Ca2NiGe2 (C2/m)

Ca2NiGe2 was derived from Ca2CuGe2 (C2/m) by replacing Cu by Ni.

Method
r2SCAN: meta-GGA DFT (VASP), gave the structure
PBEsol: plane-wave DFT (VASP), relaxed for itself
MACE-MPA-0: machine-learned potential, relaxed for itself

Computing times, on virtual CPUs of a shared Intel Xeon server
Method | k-points | One run
r2SCAN (VASP) | 8×8×4 | 4.9 min on 16 CPUs
PBEsol (VASP) | 8×8×4 | 3.5 min on 6 CPUs
MACE-MPA-0 | n/a | under 1 s on 1 CPU
One run is the wall time to compute the 10-atom cell from scratch, at fixed geometry with those k-points, plus any analysis of its bands, orbitals and charges, which differs between methods.

The properties listed below are for a state with no moment on Ni. The density of states is a broadened average over interpolated bands, and can be 20% or more from the value at the Fermi level itself.

Structure
The crystal is monoclinic (C2/m). Its primitive cell in POSCAR format:
Ca2NiGe2
1.0
5.3476 -2.138 0.038
5.3476 2.138 0.038
-5.0309 0 9.0202
Ca Ni Ge
4 2 4
Direct
0.0023 0.0023 0.3312
0.9977 0.9977 0.6688
0.1872 0.1872 0.1082
0.8128 0.8128 0.8918
0.2771 0.2771 0.6412
0.7229 0.7229 0.3588
0.3385 0.3385 0.4383
0.6615 0.6615 0.5617
0.492 0.492 0.1222
0.508 0.508 0.8778

Properties
Method | Formation energy (eV/atom) | Volume per atom (Å³) | Bulk modulus (GPa) | Density of states at E_F (states/eV per atom)
r2SCAN | −0.637 | 20.71 | n/a | 0.47
PBEsol | −0.631 | 20.16 | n/a | 0.51
MACE-MPA-0 | −0.599 | 21.05 | 54 | n/a

It has no band gap in r2SCAN, and the states at the Fermi level are mainly Ni d and Ge p.

Stability
At 0 K, MACE-MPA-0 finds no imaginary vibration in a supercell of 40 atoms.